Relaxed structures: AgCuZnSnSe4

The Cu and Ag atoms of AgCuZnSnSe4 were arranged in different patterns on the sites that they share. All patterns used one cell of 24 atoms with 6 of these sites, and the atoms and the lattice relaxed.

AgCuZnSnSe4 (C2), I-4 order, relaxed in HSE06 (VASP):
{"group": "C2", "cell": {"a": 8.294, "b": 11.628, "c": 5.865, "beta": 134.99}, "sites": [["Ag", "2a", 0, 0.9998, 0], ["Cu", "2b", 0, 0.25, 0.5], ["Se", "4c", 0.2307, 0.372, 0.4754], ["Se", "4c", 0.2448, 0.6281, 0.0137], ["Sn", "2b", 0, 0.7501, 0.5], ["Zn", "2a", 0, 0.5001, 0]]}

AgCuZnSnSe4 (C2), I-4 order, relaxed in PBEsol (VASP):
{"group": "C2", "cell": {"a": 8.181, "b": 11.526, "c": 5.788, "beta": 134.94}, "sites": [["Ag", "2a", 0, 0.9998, 0], ["Cu", "2b", 0, 0.7501, 0.5], ["Se", "4c", 0.2255, 0.6265, 0.9714], ["Se", "4c", 0.246, 0.8738, 0.5206], ["Sn", "2b", 0, 0.2498, 0.5], ["Zn", "2a", 0, 0.4999, 0]]}

AgCuZnSnSe4 (C2), I-4 order, relaxed in r2SCAN (VASP):
{"group": "C2", "cell": {"a": 8.251, "b": 11.59, "c": 5.835, "beta": 134.97}, "sites": [["Ag", "2a", 0, 0.0001, 0], ["Cu", "2b", 0, 0.7501, 0.5], ["Se", "4c", 0.2263, 0.6276, 0.9775], ["Se", "4c", 0.2489, 0.3725, 0.4755], ["Sn", "2b", 0, 0.2498, 0.5], ["Zn", "2a", 0, 0.4997, 0]]}

AgCuZnSnSe4 (P1), relaxed in PBEsol (VASP):
24
Lattice="-2.9085 2.9096 5.7285 2.8972 -2.8977 5.7168 11.6238 5.8199 -0.0054" pbc="T T T"
Se 10.25 4.465 1.287
Se 1.497 1.369 1.393
Cu 2.835 -0.021 2.84
Sn 5.774 2.889 2.843
Ag 8.707 5.799 2.89
Se 4.29 1.283 4.23
Se 1.57 -1.368 4.372
Se 7.222 4.331 4.43
Se 10.135 7.289 4.46
Cu 2.941 -2.82 5.711
Zn 5.758 -0.029 5.697
Cu 8.671 2.921 5.699
Zn 11.604 5.772 5.72
Zn 5.853 5.917 5.723
Ag 2.915 2.83 5.771
Se 7.262 1.462 6.967
Se 10.107 4.308 7.013
Se 4.449 4.456 7.075
Se 1.266 1.433 7.191
Sn 2.869 -0.021 8.598
Ag 5.904 2.936 8.597
Sn 8.776 5.887 8.565
Se 4.319 1.503 10.055
Se 7.278 4.487 10.146

AgCuZnSnSe4 (P1), relaxed in r2SCAN (VASP):
24
Lattice="-2.9338 2.9359 5.7483 2.9174 -2.9221 5.733 11.7272 5.883 -0.0096" pbc="T T T"
Se 10.358 4.492 1.284
Se 1.501 1.41 1.404
Cu 2.856 -0.025 2.846
Sn 5.824 2.92 2.848
Ag 8.781 5.845 2.901
Se 4.354 1.302 4.221
Se 1.553 -1.384 4.373
Se 7.246 4.364 4.442
Se -1.481 1.497 4.472
Cu 2.962 -2.833 5.726
Zn 5.805 -0.029 5.705
Cu 8.738 2.965 5.723
Zn 11.694 5.836 5.727
Zn 5.903 5.992 5.733
Ag 2.963 2.852 5.811
Se 7.334 1.451 6.986
Se 10.18 4.387 7.037
Se 4.491 4.542 7.11
Se 1.279 1.413 7.221
Sn 2.888 -0.023 8.624
Ag 5.962 2.958 8.633
Sn 8.851 5.955 8.587
Se 4.325 1.5 10.08
Se 7.363 4.564 10.171

AgCuZnSnSe4 (C2), C2 order, relaxed in PBEsol (VASP):
{"group": "C2", "cell": {"a": 8.212, "b": 11.421, "c": 13.024, "beta": 108.37}, "sites": [["Ag", "2a", 0, 0.6722, 0], ["Ag", "4c", 0.1769, 0.9186, 0.8313], ["Cu", "2b", 0, 0.417, 0.5], ["Cu", "4c", 0.1744, 0.1661, 0.3367], ["Se", "4c", 0.0761, 0.0557, 0.6649], ["Se", "4c", 0.0778, 0.5489, 0.6518], ["Se", "4c", 0.0816, 0.2753, 0.1707], ["Se", "4c", 0.0856, 0.7851, 0.1808], ["Se", "4c", 0.2327, 0.2908, 0.4919], ["Se", "4c", 0.246, 0.042, 0.0063], ["Sn", "2b", 0, 0.9178, 0.5], ["Sn", "4c", 0.1626, 0.4151, 0.8223], ["Zn", "2a", 0, 0.1643, 0], ["Zn", "4c", 0.1744, 0.6668, 0.3455]]}

AgCuZnSnSe4 (C2), C2 order, relaxed in r2SCAN (VASP):
{"group": "C2", "cell": {"a": 8.279, "b": 11.454, "c": 13.159, "beta": 108.33}, "sites": [["Ag", "2a", 0, 0.6751, 0], ["Ag", "4c", 0.1791, 0.9194, 0.8331], ["Cu", "2b", 0, 0.4172, 0.5], ["Cu", "4c", 0.174, 0.1658, 0.3361], ["Se", "4c", 0.0763, 0.0543, 0.6626], ["Se", "4c", 0.0771, 0.2754, 0.1698], ["Se", "4c", 0.0772, 0.5481, 0.6533], ["Se", "4c", 0.0898, 0.7856, 0.1835], ["Se", "4c", 0.2358, 0.2912, 0.492], ["Se", "4c", 0.2464, 0.0417, 0.0102], ["Sn", "2b", 0, 0.9174, 0.5], ["Sn", "4c", 0.1625, 0.4149, 0.8212], ["Zn", "2a", 0, 0.1643, 0], ["Zn", "4c", 0.1757, 0.6666, 0.3469]]}
